Tetragonal Mg2Co2N from first principles

Mg2Co2N was built from Mn2Cd2N (P4/mmm; itself made from Mn4N by substitution) by replacing Mn by Cu, then replacing Cd by Co, then replacing Cu by Mg.

Structure relaxed by PBE in the program VASP. Also run on that structure: rSCAN (VASP). Relaxed separately: the machine-learned potential MACE-MPA-0.

Computing times, on virtual CPUs of a shared server
Method | k-points | One run
PBE (VASP) | 10×10×11 | 1.8 min on 2 CPUs
rSCAN (VASP) | 10×10×11 | 9.6 min on 2 CPUs
MACE-MPA-0 | n/a | under 1 s on 1 CPU
One run is the wall time to compute the 5-atom cell from scratch, at fixed geometry with those k-points, plus any analysis of its bands, orbitals and charges, which differs between methods.

The density of states is a broadened average over interpolated bands, and can be 20% or more from the value at the Fermi level itself. Bulk Mg2Co2N (Mg2Co2N) was computed with parallel spins. At its relaxed geometry under PBE, the lower of two antiparallel starts ends about 35 meV per magnetic atom lower, so the moment, gap and stability given are not the ground state's.

The crystal is tetragonal (P4/mmm). Its primitive cell in extended XYZ format, in Å:
5
Lattice="4.3372 0 0 0 4.3372 0 0 0 3.5004" pbc="T T T"
N 2.169 2.169 1.75
Mg 2.169 0 1.75
Mg 0 2.169 1.75
Co 0 0 0
Co 2.169 2.169 0

Property | Method and value
Formation energy (eV/atom) | PBE gives −0.020, MACE-MPA-0 gives 0.006
Spin moment per atom (μB) | PBE gives 0.32, rSCAN gives 0.57
Volume per atom (Å³) | PBE gives 13.17, MACE-MPA-0 gives 12.93
Bulk modulus (GPa) | MACE-MPA-0 gives 108
Density of states within 0.4 eV of E_F (states/eV per atom) | PBE gives 0.71, rSCAN gives 0.43

It has no band gap in PBE, and the states at the Fermi level are mainly Co d.

At 0 K, MACE-MPA-0 finds it unstable, with imaginary vibration in a supercell of 40 atoms (down to 67i cm⁻¹).